GdScP2 (R-3m)

This crystal was derived from LaScP2 (R-3m) by replacing La by Gd.

How was it computed?
VASP relaxed the cell in PBEsol, with PBE PAW potentials (P, Sc_sv, Gd), a 500 eV cutoff, Gaussian smearing of 0.1 eV. That geometry also served for the hybrid HSE06 (VASP). A copy was also relaxed with the machine-learned potential MACE-MPA-0.

Computing times, on virtual CPUs of a shared Intel Xeon server
Method | k-points | One run
PBEsol (VASP) | 11×11×11 | 1.8 min on 12 CPUs
r2SCAN (VASP) | 11×11×11 | 8.4 min on 16 CPUs
HSE06 (VASP) | 10×10×10 | 67 min on 16 CPUs
MACE-MPA-0 | n/a | under 1 s on 1 CPU
One run is the wall time to compute the 4-atom cell from scratch, at fixed geometry with those k-points, plus any analysis of its bands, orbitals and charges, which differs between methods. HSE06 (VASP) takes its exact exchange from every second k-point along each axis.

The formation energy's elemental references include orthorhombic P. PBEsol: Without U the 4f levels lie too near the Fermi level. HSE06: An open 4f shell can settle in one of several states. HSE06 tends to make a metal's bands too wide and its moments too large, so a GGA is often nearer to measurement. Bulk GdScP2 was computed with parallel spins. At its relaxed geometry under PBEsol, one antiparallel start ends within 15 meV per magnetic atom, so the true order is left open.

Where are the atoms?
The crystal is trigonal (R-3m). Its primitive cell in extended XYZ format, in Å:
4
Lattice="1.9312 3.345 0 -1.9312 3.345 0 0 -2.23 6.2824" pbc="T T T"
P 0 0 4.604
P 0 4.46 1.678
Sc 0 2.23 3.141
Gd 0 0 0

What does the calculation predict?
Property | Method and value
Formation energy (eV/atom) | PBEsol gives −1.573, MACE-MPA-0 gives −1.540
Spin moment per atom (μB) | PBEsol gives 1.74, HSE06 gives 1.75
Volume per atom (Å³) | PBEsol gives 20.29, MACE-MPA-0 gives 21.03
Bulk modulus (GPa) | MACE-MPA-0 gives 87

It has no band gap in PBEsol, and the states at the Fermi level are mainly P p and Sc d. It has none in HSE06 either. OFR2 in the program VASP has no result, as it failed a test of convergence.

What is known of its stability?
At 0 K, MACE-MPA-0 finds no imaginary vibration in a supercell of 32 atoms.